Relaxed structures: Ga8Te3SeS4

One point defect at a time was put into Ga8Te3SeS4: S-on-Te antisite (site 3 of 3); Se interstitial; Te interstitial. The perfect cell has 32 atoms. Its lattice was held, and the atoms relaxed.

Ga8Te3SeS4 (P1), relaxed in rVV10:
32
Lattice="-1.4918 -3.8915 6.4859 -1.4918 3.8915 6.4859 -15.4447 1.9457 -5.7941" pbc="T T T"
Te -14.389 1.94 -3.774
Ga -13.52 1.94 -1.224
Ga -11.098 1.942 -0.68
S -14.717 -0.007 -0.428
S -14.717 3.884 -0.428
S -6.557 1.95 0.112
S -10.355 -0.004 0.578
Ga -5.808 0.003 1.342
Ga -14.248 -0.004 1.896
Ga -3.392 0.005 1.907
Ga -14.248 3.887 1.896
Ga -11.842 -0.002 2.481
Ga -11.842 3.889 2.481
Te -15.881 1.94 2.712
Te -7.653 0.003 3.287
Te -7.653 3.895 3.287
Se -10.97 -1.949 3.859
Se -10.97 1.942 3.859
Te -2.527 0.007 4.461
Ga -6.561 -1.944 4.748
Ga -6.561 1.948 4.748
Ga -4.154 -1.941 5.295
Ga -15.012 1.94 5.262
Ga -4.154 1.951 5.295
Ga -12.59 1.942 5.806
S -8.049 1.95 6.598
S -11.847 -0.004 7.064
S -3.668 -1.939 7.617
S -3.668 1.952 7.617
Ga -7.3 0.003 7.828
Ga -4.884 0.005 8.393
Te -4.018 0.007 10.947

A neutral S-on-Te antisite (site 3 of 3) in Ga8Te3SeS4 (P1), 32-atom cell, relaxed in rVV10:
32
Lattice="-1.4918 -3.8915 6.4859 -1.4918 3.8915 6.4859 -15.4447 1.9457 -5.7941" pbc="T T T"
Te -14.365 1.943 -3.779
Ga -13.49 1.937 -1.231
Ga -11.063 1.937 -0.689
S -14.697 -0.007 -0.437
S -14.685 3.888 -0.435
S -6.608 1.955 0.117
S -10.308 -0.003 0.577
Ga -5.876 0.002 1.419
Ga -14.218 -0.003 1.886
Ga -3.437 0.005 1.938
Ga -14.224 3.886 1.891
Ga -11.806 -0.001 2.467
Ga -11.814 3.888 2.477
Te -15.862 1.939 2.705
Te -7.695 3.894 3.285
S -7.344 0.003 3.372
Se -10.935 -1.942 3.845
Se -10.93 1.937 3.846
Te -2.539 0.006 4.479
Ga -6.615 -1.874 4.706
Ga -6.616 1.878 4.706
Ga -4.206 -1.92 5.293
Ga -14.981 1.945 5.252
Ga -4.208 1.929 5.294
Ga -12.554 1.95 5.794
S -8.101 1.943 6.603
S -11.829 -0.003 7.053
S -3.73 -1.946 7.617
S -3.73 1.957 7.618
Ga -7.352 0.002 7.823
Ga -4.94 0.004 8.398
Te -4.09 0.005 10.955

A neutral Se interstitial in Ga8Te3SeS4 (P1), 32-atom cell, relaxed in rVV10 (doubtful: the result may have an error that comes from the set-up or the analysis):
33
Lattice="-1.4918 -3.8915 6.4859 -1.4918 3.8915 6.4859 -15.4447 1.9457 -5.7941" pbc="T T T"
Te -14.408 1.962 -4.22
Ga -13.518 1.903 -1.691
Ga -11.1 1.864 -1.172
S -14.761 -0.008 -0.903
S -14.693 3.874 -0.904
S -10.356 -0.047 0.116
S -6.169 1.968 0.6
Ga -14.274 0.008 1.418
Ga -14.325 3.884 1.434
Ga -5.727 -0.072 1.843
Ga -11.867 -0.011 1.992
Ga -11.957 3.898 2.08
Te -15.932 1.934 2.24
Ga -3.315 0.035 2.326
Se -10.993 -1.954 3.363
Se -10.984 1.946 3.369
Te -7.653 0.032 3.704
Te -7.632 3.927 3.688
Ga -15.056 1.952 4.77
Te -2.441 0.056 4.858
Ga -6.415 -1.923 5.042
Ga -6.524 1.985 5.151
Ga -12.652 2.03 5.27
Ga -4.042 -1.898 5.667
Ga -4.107 1.979 5.683
S -12.156 0.036 6.537
Se -9.86 -1.045 6.754
S -7.998 1.995 7.017
S -3.652 -1.894 8.009
S -3.586 2.004 8.005
Ga -7.198 0.136 8.318
Ga -4.788 0.086 8.814
Te -3.94 0.02 11.35

A neutral Te interstitial in Ga8Te3SeS4 (P1), 32-atom cell, relaxed in rVV10:
33
Lattice="-1.4918 -3.8915 6.4859 -1.4918 3.8915 6.4859 -15.4447 1.9457 -5.7941" pbc="T T T"
Te -14.345 1.955 -3.852
Ga -13.472 1.946 -1.322
Ga -11.081 1.937 -0.761
S -14.725 0.027 -0.576
S -14.695 3.878 -0.554
S -6.98 1.792 -0.017
S -10.326 -0.002 0.493
Ga -5.916 -0.004 1.306
Ga -14.251 -0.012 1.736
Ga -14.234 3.923 1.762
Ga -3.419 -0.004 1.865
Ga -11.882 0.005 2.333
Ga -11.855 3.9 2.375
Te -15.819 1.954 2.605
Te -7.551 0 3.4
Te -8.173 3.884 3.452
Se -11.027 -1.907 3.734
Se -11.038 1.918 3.736
Te -2.778 0.001 4.456
Ga -6.67 -2.082 4.826
Ga -6.671 2.07 4.837
Ga -15.005 1.958 5.169
Ga -4.185 -2.093 5.342
Ga -4.19 2.084 5.35
Ga -12.595 1.966 5.719
S -8.47 2.081 6.477
S -11.846 0.015 6.962
S -3.37 -2.105 7.63
Ga -8.381 -0.011 7.557
S -3.377 2.091 7.639
Ga -3.843 -0.01 8.615
Te -6.327 -0.016 9.038
Te -3.653 -0.007 11.335
